Computed properties of PbV2GeO6 (Fm-3m)

PbV2GeO6 was derived from PbTi2SnO6 (Fm-3m; itself made from PbTiO3 by substitution) by replacing Ti by V, then replacing Sn by Ge.

Method
We optimised the atoms and lattice with plane-wave PBEsol in VASP, keeping the symmetry. We then ran r2SCAN (VASP) on the result. For comparison we relaxed it with the machine-learned potential PET-OMat-S.

Computing times, on virtual CPUs of a shared server
Method | k-points | One run
PBEsol (VASP) | 7×7×7 | 2.5 min on 1 CPU
r2SCAN (VASP) | 7×7×7 | 3.2 min on 2 CPUs
PET-OMat-S | n/a | under 1 s on 1 CPU
One run is the wall time to compute the 10-atom cell from scratch, at fixed geometry with those k-points, plus any analysis of its bands, orbitals and charges, which differs between methods.

A machine-learned potential finds that this structure, once disturbed, distorts and gains at least 118 meV per atom. The density of states is a broadened average over interpolated bands, and can be 20% or more from the value at the Fermi level itself. In a related crystal, the spin moment per atom still moved on a denser k-mesh. PBEsol often misses the gap of magnetic compounds like this one. The spins were started parallel, and another order may lie lower.

Structure
data_PbV2GeO6
_symmetry_space_group_name_H-M 'Fm-3m'
_symmetry_Int_Tables_number 225
_cell_length_a 7.61
_cell_length_b 7.61
_cell_length_c 7.61
_cell_angle_alpha 90
_cell_angle_beta 90
_cell_angle_gamma 90
loop_
_atom_site_label
_atom_site_fract_x
_atom_site_fract_y
_atom_site_fract_z
O1 0 0.25 0.25
V1 0.25 0.25 0.25
Ge1 0 0 0.5
Pb1 0 0 0

Properties
Property | Method and value
Formation energy (eV/atom) | PBEsol gives −1.853
Spin moment per atom (μB) | PBEsol gives 0.06, r2SCAN gives 0.20
Volume per atom (Å³) | PBEsol gives 11.02, PET-OMat-S gives 11.84
Bulk modulus (GPa) | PET-OMat-S gives 174
Density of states at E_F (states/eV per atom) | PBEsol gives 0.36, r2SCAN gives 0.31

It has no band gap in PBEsol, and the states at the Fermi level are mainly V d.

Stability
At 0 K, PET-OMat-S finds it unstable, with imaginary vibration at the zone centre (down to 426i cm⁻¹).